Crystal record: Zn5Ga3 (R-3m)

Zn5Ga3 was modelled from In5Ga3 (C2/m; itself made from In by substitution) by replacing In by Tl, then replacing Tl by Zn.

Method
GPAW relaxed the cell in PBEsol, with GPAW's PBE PAW data sets, plane waves to 550 eV, Gaussian smearing of 0.1 eV. A copy was also relaxed with the machine-learned potential PET-OMAD-S.

Computing times, on virtual CPUs of a shared server
Method | k-points | One run
PBEsol (GPAW) | 7×7×7 | 3 min on 2 CPUs
PET-OMAD-S | n/a | under 1 s on 1 CPU
One run is the wall time to compute the 8-atom cell from scratch, at fixed geometry with those k-points, plus any analysis of its bands, orbitals and charges, which differs between methods.

The density of states is a broadened average over interpolated bands, and can be 20% or more from the value at the Fermi level itself. In a related crystal, the density of states at E_F still moved on a denser k-mesh.

Properties
Property | PBEsol | PET-OMAD-S
Formation energy (eV/atom) | 0.028 | 0.038
Volume per atom (Å³) | 15.48 | 15.57
Bulk modulus (GPa) | n/a | 72
Density of states at E_F (states/eV per atom) | 0.22 | n/a

It has no band gap in PBEsol. Local-orbital PBEsol in the program SIESTA has no result, as it relaxes the crystal to another structure.

Stability
At 0 K, PET-OMAD-S finds no imaginary vibration in a supercell of 64 atoms. In PBEsol it is unstable against its elements.

Structure
The crystal is trigonal (R-3m). Its primitive cell in POSCAR format:
Zn5Ga3
1.0
4.4576 -2.941 0.3102
4.4576 2.941 0.3102
-2.8537 0 4.5247
Ga Zn
3 5
Direct
0.5 0 0
0 0 0.5
0 0.5 0
0.5 0.5 0.5
0.5 0.5 0
0.5 0 0.5
0 0.5 0.5
0 0 0